Relaxed structures: MgCd5Te6

Shear strain was applied to MgCd5Te6 between [010] and [001]. The strain is the decrease of the right angle between them, in hundredths of a radian. Only the atoms relaxed in the strained cells.

MgCd5Te6 (C222), relaxed in r2SCAN+D3(BJ) (our DFT code):
{"group": "C222", "cell": {"a": 6.503, "b": 19.503, "c": 6.503}, "sites": [["Cd", "2c", 0, 0.5, 0.5], ["Cd", "4g", 0, 0.3336, 0], ["Cd", "4h", 0, 0.166, 0.5], ["Mg", "2a", 0, 0, 0], ["Te", "4k", 0.25, 0.25, 0.7493], ["Te", "8l", 0.2473, 0.0822, 0.2469]]}

MgCd5Te6 (C222), relaxed in AM05 (SIESTA):
{"group": "C222", "cell": {"a": 6.492, "b": 19.481, "c": 6.491}, "sites": [["Cd", "2c", 0, 0.5, 0.5], ["Cd", "4g", 0, 0.3336, 0], ["Cd", "4h", 0, 0.1665, 0.5], ["Mg", "2a", 0, 0, 0], ["Te", "4k", 0.25, 0.25, 0.7501], ["Te", "8l", 0.2493, 0.083, 0.2493]]}

MgCd5Te6 (C222), +1.5% shear strain between [010] and [001], relaxed in HSE06 (our DFT code):
{"group": "C2", "cell": {"a": 19.639, "b": 6.547, "c": 6.547, "beta": 90.86}, "sites": [["Cd", "2b", 0, 0.5015, 0.5], ["Cd", "4c", 0.166, 0.0014, 0.4999], ["Cd", "4c", 0.1664, 0.5015, 0.9998], ["Mg", "2a", 0, 0.0013, 0], ["Te", "4c", 0.0822, 0.7511, 0.2469], ["Te", "4c", 0.0822, 0.246, 0.7528], ["Te", "4c", 0.25, 0.2487, 0.2507]]}

MgCd5Te6 (C222), +1.5% shear strain between [010] and [001], relaxed in PBEsol (our DFT code):
{"group": "C2", "cell": {"a": 19.436, "b": 6.482, "c": 6.482, "beta": 90.86}, "sites": [["Cd", "2b", 0, 0.5015, 0.5], ["Cd", "4c", 0.1664, 0.0012, 0.4995], ["Cd", "4c", 0.1665, 0.5015, 0.9998], ["Mg", "2a", 0, 0.0019, 0], ["Te", "4c", 0.0826, 0.7499, 0.248], ["Te", "4c", 0.0828, 0.2469, 0.7512], ["Te", "4c", 0.25, 0.7487, 0.7498]]}

MgCd5Te6 (C222), +1.5% shear strain between [010] and [001], relaxed in r2SCAN (our DFT code):
{"group": "C2", "cell": {"a": 19.624, "b": 6.543, "c": 6.543, "beta": 90.86}, "sites": [["Cd", "2b", 0, 0.5015, 0.5], ["Cd", "4c", 0.1661, 0.0013, 0.4996], ["Cd", "4c", 0.1663, 0.5015, 0], ["Mg", "2a", 0, 0.0017, 0], ["Te", "4c", 0.0821, 0.7512, 0.2469], ["Te", "4c", 0.0823, 0.2458, 0.7526], ["Te", "4c", 0.25, 0.7486, 0.7496]]}

MgCd5Te6 (C222), +1.5% shear strain between [010] and [001], relaxed in r2SCAN+D3(BJ) (our DFT code):
{"group": "C2", "cell": {"a": 19.504, "b": 6.504, "c": 6.503, "beta": 90.86}, "sites": [["Cd", "2b", 0, 0.5015, 0.5], ["Cd", "4c", 0.166, 0.0016, 0.4998], ["Cd", "4c", 0.1664, 0.5016, 0], ["Mg", "2a", 0, 0.0014, 0], ["Te", "4c", 0.0821, 0.7511, 0.2468], ["Te", "4c", 0.0822, 0.2457, 0.753], ["Te", "4c", 0.25, 0.7485, 0.7493]]}

MgCd5Te6 (C222), +1.5% shear strain between [010] and [001], relaxed in AM05 (SIESTA):
{"group": "C2", "cell": {"a": 19.482, "b": 6.492, "c": 6.492, "beta": 90.86}, "sites": [["Cd", "2b", 0, 0.5015, 0.5], ["Cd", "4c", 0.1664, 0.5016, 0], ["Cd", "4c", 0.1666, 0.0011, 0.4995], ["Mg", "2a", 0, 0.0021, 0], ["Te", "4c", 0.0829, 0.7493, 0.249], ["Te", "4c", 0.0832, 0.2477, 0.7501], ["Te", "4c", 0.25, 0.7486, 0.7503]]}

MgCd5Te6 (C222), +3% shear strain between [010] and [001], relaxed in HSE06 (our DFT code):
{"group": "C2", "cell": {"a": 19.64, "b": 6.547, "c": 6.547, "beta": 91.72}, "sites": [["Cd", "2b", 0, 0.5028, 0.5], ["Cd", "4c", 0.1661, 0.0028, 0.4995], ["Cd", "4c", 0.1663, 0.5029, 0.9999], ["Mg", "2a", 0, 0.0029, 0], ["Te", "4c", 0.0821, 0.7497, 0.2467], ["Te", "4c", 0.0823, 0.2444, 0.7525], ["Te", "4c", 0.2499, 0.7473, 0.7495]]}

MgCd5Te6 (C222), +3% shear strain between [010] and [001], relaxed in PBEsol (our DFT code):
{"group": "C2", "cell": {"a": 19.438, "b": 6.482, "c": 6.482, "beta": 91.72}, "sites": [["Cd", "2b", 0, 0.5031, 0.5], ["Cd", "4c", 0.1663, 0.0024, 0.499], ["Cd", "4c", 0.1665, 0.5031, 0.9995], ["Mg", "2a", 0, 0.0038, 0], ["Te", "4c", 0.0825, 0.7483, 0.2475], ["Te", "4c", 0.0829, 0.2454, 0.7508], ["Te", "4c", 0.25, 0.2473, 0.2502]]}

MgCd5Te6 (C222), +3% shear strain between [010] and [001], relaxed in r2SCAN (our DFT code):
{"group": "C2", "cell": {"a": 19.625, "b": 6.543, "c": 6.544, "beta": 91.72}, "sites": [["Cd", "2b", 0, 0.5029, 0.5], ["Cd", "4c", 0.166, 0.0029, 0.4996], ["Cd", "4c", 0.1664, 0.503, 0.9999], ["Mg", "2a", 0, 0.0029, 0], ["Te", "4c", 0.0821, 0.7496, 0.2467], ["Te", "4c", 0.0823, 0.2444, 0.7526], ["Te", "4c", 0.25, 0.7472, 0.7494]]}

MgCd5Te6 (C222), +3% shear strain between [010] and [001], relaxed in r2SCAN+D3(BJ) (our DFT code):
{"group": "C2", "cell": {"a": 19.505, "b": 6.504, "c": 6.504, "beta": 91.72}, "sites": [["Cd", "2b", 0, 0.503, 0.5], ["Cd", "4c", 0.166, 0.0032, 0.4996], ["Cd", "4c", 0.1664, 0.5032, 0], ["Mg", "2a", 0, 0.0028, 0], ["Te", "4c", 0.0821, 0.7495, 0.2467], ["Te", "4c", 0.0823, 0.2441, 0.7529], ["Te", "4c", 0.2499, 0.7471, 0.7493]]}

MgCd5Te6 (C222), +3% shear strain between [010] and [001], relaxed in AM05 (SIESTA):
{"group": "C2", "cell": {"a": 19.483, "b": 6.492, "c": 6.493, "beta": 91.72}, "sites": [["Cd", "2b", 0, 0.5031, 0.5], ["Cd", "4c", 0.1664, 0.5033, 0.9995], ["Cd", "4c", 0.1665, 0.0021, 0.4989], ["Mg", "2a", 0, 0.0043, 0], ["Te", "4c", 0.0827, 0.7476, 0.2483], ["Te", "4c", 0.0833, 0.2461, 0.7497], ["Te", "4c", 0.2499, 0.2472, 0.2499]]}

MgCd5Te6 (C222), +4.5% shear strain between [010] and [001], relaxed in HSE06 (our DFT code):
{"group": "C2", "cell": {"a": 19.643, "b": 6.547, "c": 6.548, "beta": 92.58}, "sites": [["Cd", "2b", 0, 0.5043, 0.5], ["Cd", "4c", 0.1661, 0.0041, 0.4993], ["Cd", "4c", 0.1663, 0.5043, 0.9997], ["Mg", "2a", 0, 0.0044, 0], ["Te", "4c", 0.082, 0.7482, 0.2465], ["Te", "4c", 0.0824, 0.2429, 0.7523], ["Te", "4c", 0.2499, 0.746, 0.7495]]}

MgCd5Te6 (C222), +4.5% shear strain between [010] and [001], relaxed in PBEsol (our DFT code):
{"group": "C2", "cell": {"a": 19.44, "b": 6.482, "c": 6.483, "beta": 92.58}, "sites": [["Cd", "2b", 0, 0.5044, 0.5], ["Cd", "4c", 0.1664, 0.0039, 0.4984], ["Cd", "4c", 0.1665, 0.5046, 0.9995], ["Mg", "2a", 0, 0.0055, 0], ["Te", "4c", 0.0824, 0.7467, 0.2472], ["Te", "4c", 0.083, 0.2437, 0.7506], ["Te", "4c", 0.2499, 0.7461, 0.7498]]}

MgCd5Te6 (C222), +4.5% shear strain between [010] and [001], relaxed in r2SCAN (our DFT code):
{"group": "C2", "cell": {"a": 19.628, "b": 6.543, "c": 6.544, "beta": 92.58}, "sites": [["Cd", "2b", 0, 0.5043, 0.5], ["Cd", "4c", 0.166, 0.0043, 0.4994], ["Cd", "4c", 0.1664, 0.5045, 0.9999], ["Mg", "2a", 0, 0.0044, 0], ["Te", "4c", 0.082, 0.7481, 0.2466], ["Te", "4c", 0.0824, 0.2429, 0.7525], ["Te", "4c", 0.2499, 0.7458, 0.7494]]}

MgCd5Te6 (C222), +4.5% shear strain between [010] and [001], relaxed in r2SCAN+D3(BJ) (our DFT code):
{"group": "C2", "cell": {"a": 19.508, "b": 6.504, "c": 6.505, "beta": 92.58}, "sites": [["Cd", "2b", 0, 0.5045, 0.5], ["Cd", "4c", 0.166, 0.0047, 0.4995], ["Cd", "4c", 0.1664, 0.5047, 0.9999], ["Mg", "2a", 0, 0.0044, 0], ["Te", "4c", 0.082, 0.748, 0.2465], ["Te", "4c", 0.0823, 0.2425, 0.7527], ["Te", "4c", 0.2499, 0.7456, 0.7493]]}

MgCd5Te6 (C222), +4.5% shear strain between [010] and [001], relaxed in AM05 (SIESTA):
{"group": "C2", "cell": {"a": 19.486, "b": 6.492, "c": 6.493, "beta": 92.58}, "sites": [["Cd", "2b", 0, 0.5046, 0.5], ["Cd", "4c", 0.1663, 0.505, 0.9994], ["Cd", "4c", 0.1666, 0.0031, 0.4986], ["Mg", "2a", 0, 0.0065, 0], ["Te", "4c", 0.0826, 0.7462, 0.248], ["Te", "4c", 0.0834, 0.2444, 0.7492], ["Te", "4c", 0.2499, 0.2458, 0.2495]]}
